Relaxed structures: Ca2SiCO6

In Ca2SiCO6, every Ca atom was replaced by Mg or Sr. Each began in the structure of Ca2SiCO6, and the atoms and the lattice relaxed within its symmetry.

Sr2SiCO6 (R32), held on the lattice of Ca2SiCO6, relaxed in PBE (VASP):
{"group": "R32", "cell": {"a": 5.264, "c": 16.975}, "sites": [["C", "3b", 0, 0, 0.5], ["O", "9d", 0, 0.703, 0], ["O", "9e", 0, 0.2452, 0.5], ["Si", "3a", 0, 0, 0], ["Sr", "6c", 0, 0, 0.246]]}
